Relaxed structures: Ta6GeSi

In Ta6GeSi, one Si atom in 4 was replaced by Al, As or In. All runs used one cell of 32 atoms, in which the atoms and the lattice relaxed.

Al substituting for Si in Ta6GeSi (Pm-3), 1 in 4, relaxed in r2SCAN (VASP):
{"group": "Im-3", "cell": {"a": 10.276}, "sites": [["Al", "2a", 0, 0, 0], ["Ge", "8c", 0.25, 0.25, 0.25], ["Si", "6b", 0, 0, 0.5], ["Ta", "24g", 0, 0.124, 0.2543], ["Ta", "24g", 0, 0.376, 0.2483]]}

Al substituting for Si in Ta6GeSi (Pm-3), 1 in 4, relaxed in PBEsol (VASP):
{"group": "Im-3", "cell": {"a": 10.214}, "sites": [["Al", "2a", 0, 0, 0], ["Ge", "8c", 0.25, 0.25, 0.25], ["Si", "6b", 0, 0, 0.5], ["Ta", "24g", 0, 0.124, 0.2541], ["Ta", "24g", 0, 0.376, 0.2484]]}

As substituting for Si in Ta6GeSi (Pm-3), 1 in 4, relaxed in r2SCAN (VASP):
{"group": "Im-3", "cell": {"a": 10.264}, "sites": [["As", "2a", 0, 0, 0], ["Ge", "8c", 0.25, 0.25, 0.25], ["Si", "6b", 0, 0, 0.5], ["Ta", "24g", 0, 0.1244, 0.2527], ["Ta", "24g", 0, 0.3761, 0.2502]]}

As substituting for Si in Ta6GeSi (Pm-3), 1 in 4, relaxed in PBEsol (VASP):
{"group": "Im-3", "cell": {"a": 10.202}, "sites": [["As", "2a", 0, 0, 0], ["Ge", "8c", 0.25, 0.25, 0.25], ["Si", "6b", 0, 0, 0.5], ["Ta", "24g", 0, 0.1244, 0.2523], ["Ta", "24g", 0, 0.3761, 0.2503]]}

In substituting for Si in Ta6GeSi (Pm-3), 1 in 4, relaxed in r2SCAN (VASP):
{"group": "Im-3", "cell": {"a": 10.312}, "sites": [["Ge", "8c", 0.25, 0.25, 0.25], ["In", "2a", 0, 0, 0], ["Si", "6b", 0, 0, 0.5], ["Ta", "24g", 0, 0.1245, 0.2607], ["Ta", "24g", 0, 0.3756, 0.2471]]}

In substituting for Si in Ta6GeSi (Pm-3), 1 in 4, relaxed in PBEsol (VASP):
{"group": "Im-3", "cell": {"a": 10.248}, "sites": [["Ge", "8c", 0.25, 0.25, 0.25], ["In", "2a", 0, 0, 0], ["Si", "6b", 0, 0, 0.5], ["Ta", "24g", 0, 0.1246, 0.2601], ["Ta", "24g", 0, 0.3756, 0.2474]]}
